Relaxed structures: V3RhPt4

Hydrostatic pressure was applied to V3RhPt4. The atoms and the lattice relaxed at each pressure.

V3RhPt4 (Amm2), at 4 GPa, relaxed in r2SCAN (VASP):
{"group": "Amm2", "cell": {"a": 4.364, "b": 5.383, "c": 9.496}, "sites": [["Pt", "4d", 0, 0.2461, 0.2548], ["Pt", "4e", 0.5, 0.2483, 0.5808], ["Rh", "2b", 0.5, 0, 0.8369], ["V", "2a", 0, 0, 0.501], ["V", "2a", 0, 0, 0.9958], ["V", "2b", 0.5, 0, 0.3315]]}

V3RhPt4 (Amm2), at 4 GPa, relaxed in PBEsol (GPAW):
{"group": "Amm2", "cell": {"a": 4.345, "b": 5.362, "c": 9.438}, "sites": [["Pt", "4d", 0, 0.2458, 0.2545], ["Pt", "4e", 0.5, 0.2479, 0.5807], ["Rh", "2b", 0.5, 0, 0.8366], ["V", "2a", 0, 0, 0.5012], ["V", "2a", 0, 0, 0.997], ["V", "2b", 0.5, 0, 0.3313]]}

V3RhPt4 (Amm2), at 8 GPa, relaxed in r2SCAN (VASP):
{"group": "Amm2", "cell": {"a": 4.345, "b": 5.359, "c": 9.45}, "sites": [["Pt", "4d", 0, 0.2462, 0.2547], ["Pt", "4e", 0.5, 0.2483, 0.5808], ["Rh", "2b", 0.5, 0, 0.8368], ["V", "2a", 0, 0, 0.5009], ["V", "2a", 0, 0, 0.996], ["V", "2b", 0.5, 0, 0.3318]]}

V3RhPt4 (Amm2), at 8 GPa, relaxed in PBEsol (GPAW):
{"group": "Amm2", "cell": {"a": 4.326, "b": 5.339, "c": 9.394}, "sites": [["Pt", "4d", 0, 0.2459, 0.2544], ["Pt", "4e", 0.5, 0.248, 0.5808], ["Rh", "2b", 0.5, 0, 0.8366], ["V", "2a", 0, 0, 0.5011], ["V", "2a", 0, 0, 0.9971], ["V", "2b", 0.5, 0, 0.3315]]}

V3RhPt4 (Amm2), at 12 GPa, relaxed in r2SCAN (VASP):
{"group": "Amm2", "cell": {"a": 4.327, "b": 5.338, "c": 9.407}, "sites": [["Pt", "4d", 0, 0.2462, 0.2546], ["Pt", "4e", 0.5, 0.2484, 0.5808], ["Rh", "2b", 0.5, 0, 0.8368], ["V", "2a", 0, 0, 0.5008], ["V", "2a", 0, 0, 0.9962], ["V", "2b", 0.5, 0, 0.3319]]}

V3RhPt4 (Amm2), at 12 GPa, relaxed in PBEsol (GPAW):
{"group": "Amm2", "cell": {"a": 4.308, "b": 5.317, "c": 9.352}, "sites": [["Pt", "4d", 0, 0.246, 0.2543], ["Pt", "4e", 0.5, 0.2481, 0.5808], ["Rh", "2b", 0.5, 0, 0.8365], ["V", "2a", 0, 0, 0.5009], ["V", "2a", 0, 0, 0.9972], ["V", "2b", 0.5, 0, 0.3318]]}

V3RhPt4 (Amm2), at 16 GPa, relaxed in r2SCAN (VASP):
{"group": "Amm2", "cell": {"a": 4.311, "b": 5.317, "c": 9.366}, "sites": [["Pt", "4d", 0, 0.2463, 0.2545], ["Pt", "4e", 0.5, 0.2484, 0.5808], ["Rh", "2b", 0.5, 0, 0.8367], ["V", "2a", 0, 0, 0.5007], ["V", "2a", 0, 0, 0.9964], ["V", "2b", 0.5, 0, 0.3321]]}

V3RhPt4 (Amm2), at 16 GPa, relaxed in PBEsol (GPAW):
{"group": "Amm2", "cell": {"a": 4.292, "b": 5.297, "c": 9.313}, "sites": [["Pt", "4d", 0, 0.246, 0.2542], ["Pt", "4e", 0.5, 0.2481, 0.5808], ["Rh", "2b", 0.5, 0, 0.8365], ["V", "2a", 0, 0, 0.5008], ["V", "2a", 0, 0, 0.9973], ["V", "2b", 0.5, 0, 0.332]]}
